Relaxed structures: YNbO4

Biaxial strain was applied to YNbO4 in the (010) plane. Positive strain is tensile. The atoms and the rest of the lattice relaxed, so that the only stress is the imposed one.

YNbO4 (C2/c), relaxed in HSE06 (VASP):
{"group": "C2/c", "cell": {"a": 7.035, "b": 10.966, "c": 5.066, "beta": 131.45}, "sites": [["Nb", "4e", 0, 0.394, 0.25], ["O", "8f", 0.1579, 0.2909, 0.1599], ["O", "8f", 0.2457, 0.4676, 0.7033], ["Y", "4e", 0, 0.129, 0.75]]}

YNbO4 (C2/c), -0.75% biaxial strain in the (010) plane, relaxed in HSE06 (VASP):
{"group": "C2/c", "cell": {"a": 6.981, "b": 11.025, "c": 5.028, "beta": 131.44}, "sites": [["Nb", "4e", 0, 0.3947, 0.25], ["O", "8f", 0.1584, 0.2913, 0.1603], ["O", "8f", 0.246, 0.4679, 0.7062], ["Y", "4e", 0, 0.1293, 0.75]]}

YNbO4 (C2/c), -0.75% biaxial strain in the (010) plane, relaxed in PBEsol (Quantum ESPRESSO):
{"group": "C2/c", "cell": {"a": 6.944, "b": 10.971, "c": 5.019, "beta": 131.28}, "sites": [["Nb", "4e", 0, 0.3955, 0.25], ["O", "8f", 0.1592, 0.2894, 0.1604], ["O", "8f", 0.2465, 0.469, 0.7107], ["Y", "4e", 0, 0.1296, 0.75]]}

YNbO4 (C2/c), -0.75% biaxial strain in the (010) plane, relaxed in r2SCAN (VASP):
{"group": "C2/c", "cell": {"a": 7.027, "b": 11.043, "c": 5.054, "beta": 131.75}, "sites": [["Nb", "4e", 0, 0.3928, 0.25], ["O", "8f", 0.1606, 0.2898, 0.1621], ["O", "8f", 0.247, 0.468, 0.7049], ["Y", "4e", 0, 0.1289, 0.75]]}

YNbO4 (C2/c), -1.5% biaxial strain in the (010) plane, relaxed in HSE06 (VASP):
{"group": "C2/c", "cell": {"a": 6.928, "b": 11.089, "c": 4.99, "beta": 131.44}, "sites": [["Nb", "4e", 0, 0.3952, 0.25], ["O", "8f", 0.1586, 0.2916, 0.1604], ["O", "8f", 0.2463, 0.4682, 0.7088], ["Y", "4e", 0, 0.1297, 0.75]]}

YNbO4 (C2/c), -1.5% biaxial strain in the (010) plane, relaxed in PBEsol (Quantum ESPRESSO):
{"group": "C2/c", "cell": {"a": 6.891, "b": 11.038, "c": 4.981, "beta": 131.28}, "sites": [["Nb", "4e", 0, 0.3961, 0.25], ["O", "8f", 0.1592, 0.2897, 0.1604], ["O", "8f", 0.2469, 0.4693, 0.7131], ["Y", "4e", 0, 0.13, 0.75]]}

YNbO4 (C2/c), -1.5% biaxial strain in the (010) plane, relaxed in r2SCAN (VASP):
{"group": "C2/c", "cell": {"a": 6.974, "b": 11.106, "c": 5.016, "beta": 131.75}, "sites": [["Nb", "4e", 0, 0.3934, 0.25], ["O", "8f", 0.1609, 0.2901, 0.1622], ["O", "8f", 0.2473, 0.4683, 0.7074], ["Y", "4e", 0, 0.1292, 0.75]]}

YNbO4 (C2/c), -2.25% biaxial strain in the (010) plane, relaxed in HSE06 (VASP):
{"group": "C2/c", "cell": {"a": 6.875, "b": 11.155, "c": 4.952, "beta": 131.44}, "sites": [["Nb", "4e", 0, 0.3959, 0.25], ["O", "8f", 0.1586, 0.2919, 0.1603], ["O", "8f", 0.2468, 0.4685, 0.7113], ["Y", "4e", 0, 0.13, 0.75]]}

YNbO4 (C2/c), -2.25% biaxial strain in the (010) plane, relaxed in PBEsol (Quantum ESPRESSO):
{"group": "C2/c", "cell": {"a": 6.839, "b": 11.109, "c": 4.943, "beta": 131.28}, "sites": [["Nb", "4e", 0, 0.3967, 0.25], ["O", "8f", 0.159, 0.29, 0.16], ["O", "8f", 0.2474, 0.4696, 0.7154], ["Y", "4e", 0, 0.1303, 0.75]]}

YNbO4 (C2/c), -2.25% biaxial strain in the (010) plane, relaxed in r2SCAN (VASP):
{"group": "C2/c", "cell": {"a": 6.921, "b": 11.174, "c": 4.977, "beta": 131.75}, "sites": [["Nb", "4e", 0, 0.394, 0.25], ["O", "8f", 0.1608, 0.2904, 0.162], ["O", "8f", 0.2478, 0.4686, 0.7098], ["Y", "4e", 0, 0.1295, 0.75]]}

YNbO4 (C2/c), -2.25% biaxial strain in the (010) plane, other dimensions held, relaxed in HSE06 (VASP):
{"group": "C2/c", "cell": {"a": 6.875, "b": 10.966, "c": 4.952, "beta": 131.44}, "sites": [["Nb", "4e", 0, 0.395, 0.25], ["O", "8f", 0.1601, 0.2896, 0.1625], ["O", "8f", 0.2458, 0.4691, 0.711], ["Y", "4e", 0, 0.1299, 0.75]]}

YNbO4 (C2/c), -2.25% biaxial strain in the (010) plane, other dimensions held, relaxed in PBEsol (Quantum ESPRESSO):
{"group": "C2/c", "cell": {"a": 6.839, "b": 10.908, "c": 4.943, "beta": 131.28}, "sites": [["Nb", "4e", 0, 0.3955, 0.25], ["O", "8f", 0.1615, 0.2875, 0.1635], ["O", "8f", 0.2464, 0.4701, 0.7147], ["Y", "4e", 0, 0.13, 0.75]]}

YNbO4 (C2/c), -2.25% biaxial strain in the (010) plane, other dimensions held, relaxed in r2SCAN (VASP):
{"group": "C2/c", "cell": {"a": 6.921, "b": 10.982, "c": 4.977, "beta": 131.75}, "sites": [["Nb", "4e", 0, 0.3932, 0.25], ["O", "8f", 0.1628, 0.2882, 0.1649], ["O", "8f", 0.2466, 0.4692, 0.7096], ["Y", "4e", 0, 0.1294, 0.75]]}
